Relaxed structures: MoSeTe

Sheets with different numbers of (100) layers were taken from layered MoSeTe, stacked as in the bulk. Indices refer to the conventional cell of the ordered crystal (C2/m). On the hexagonal axes of the simpler crystal in which Se and Te aren't told apart, (100) is of the type {0001}. Each sheet stands free in vacuum, and its atoms and in-plane lattice relaxed.

MoSeTe (C2/m), relaxed in LDA (CP2K):
{"group": "C2/m", "cell": {"a": 27.552, "b": 3.391, "c": 5.853, "beta": 100.69}, "sites": [["Mo", "4i", 0.1243, 0.5, 0.9477], ["Mo", "4i", 0.1248, 0, 0.4693], ["Se", "4i", 0.064, 0, 0.7391], ["Se", "4i", 0.1851, 0, 0.8472], ["Te", "4i", 0.0574, 0.5, 0.2334], ["Te", "4i", 0.1918, 0.5, 0.3478]]}

A sheet of MoSeTe (C2/m), 1 layer, relaxed in rev-vdW-DF2 (Quantum ESPRESSO):
6
Lattice="5.9111 0 0 0 3.4219 0 0 0 16.6677" pbc="T T F"
Te 4.841 1.711 6.493
Se 1.87 0 6.679
Mo 3.787 0 8.334
Mo 0.952 1.711 8.334
Se 1.87 0 9.989
Te 4.841 1.711 10.175

A sheet of MoSeTe (C2/m), 1 layer, relaxed in LDA (CP2K):
6
Lattice="5.8407 0 0 0 3.3859 0 0 0 16.6677" pbc="T T F"
Te 4.782 1.693 6.511
Se 1.848 0 6.697
Mo 3.744 0 8.334
Mo 0.94 1.693 8.334
Se 1.848 0 9.972
Te 4.782 1.693 10.157

A sheet of MoSeTe (C2/m), 2 layers, relaxed in rev-vdW-DF2 (Quantum ESPRESSO):
12
Lattice="5.9177 0 0 0 3.4233 0 0 0 23.5252" pbc="T T F"
Te 4.848 1.712 6.476
Se 1.876 0 6.657
Mo 3.79 0 8.316
Mo 0.959 1.712 8.31
Se 1.87 0 9.975
Te 4.855 1.712 10.151
Te 3.677 0 13.374
Se 0.744 1.712 13.551
Mo 1.655 0 15.216
Mo 4.742 1.712 15.209
Se 0.738 1.712 16.868
Te 3.685 0 17.049

A sheet of MoSeTe (C2/m), 2 layers, relaxed in LDA (CP2K):
12
Lattice="5.8488 0 0 0 3.3883 0 0 0 23.5252" pbc="T T F"
Te 4.797 1.694 6.55
Se 1.862 0 6.73
Mo 3.755 0 8.373
Mo 0.955 1.694 8.365
Se 1.855 0 10.011
Te 4.805 1.694 10.188
Te 3.628 0 13.337
Se 0.729 1.694 13.514
Mo 1.629 0 15.16
Mo 4.678 1.694 15.152
Se 0.722 1.694 16.795
Te 3.636 0 16.975
